FeCoGa2 (Pmc21)

This crystal was derived from FeCoB2 (Pmc21; itself made from CoB by substitution) by replacing B by Ga.

How was it computed?
We optimised the atoms and lattice with plane-wave PBE in GPAW, keeping the symmetry. We then ran r2SCAN (VASP) on the result. For comparison we relaxed it with the machine-learned potential SevenNet-0.

Computing times, on virtual CPUs of a shared server
Method | k-points | One run
PBE (GPAW) | 10×7×6 | 2.1 min on 8 CPUs
r2SCAN (VASP) | 10×7×6 | not given
SevenNet-0 | n/a | under 1 s on 1 CPU
One run is the wall time to compute the 8-atom cell from scratch, at fixed geometry with those k-points, plus any analysis of its bands, orbitals and charges, which differs between methods.

The cell's proportions changed by 46% as it relaxed. The density of states is a broadened average over interpolated bands, and can be 20% or more from the value at the Fermi level itself. Bulk FeCoGa2 was computed with parallel spins. At its relaxed geometry under PBE, the lower of two antiparallel starts ends within 15 meV per magnetic atom, so the true order is left open.

Where are the atoms?
data_FeCoGa2
_symmetry_space_group_name_H-M 'Pmc21'
_symmetry_Int_Tables_number 26
_cell_length_a 4.119
_cell_length_b 5.096
_cell_length_c 4.957
_cell_angle_alpha 90
_cell_angle_beta 90
_cell_angle_gamma 90
loop_
_atom_site_label
_atom_site_fract_x
_atom_site_fract_y
_atom_site_fract_z
Ga1 0 0.3677 0.1303
Ga2 0.5 0.115 0.8662
Fe1 0.5 0.3891 0.4401
Co1 0 0.1237 0.5634

What is known of its stability?
At 0 K, SevenNet-0 finds no imaginary vibration in a supercell of 64 atoms.

What does the calculation predict?
Property | Method and value
Formation energy (eV/atom) | PBE gives −0.097, SevenNet-0 gives −0.166
Spin moment per atom (μB) | PBE gives 0.69, r2SCAN gives 0.92
Volume per atom (Å³) | PBE gives 13.00, SevenNet-0 gives 12.65
Bulk modulus (GPa) | SevenNet-0 gives 104
Density of states at E_F (states/eV per atom) | PBE gives 0.82, r2SCAN gives 0.54

It has no band gap in PBE, and the states at the Fermi level are mainly Co d and Fe d.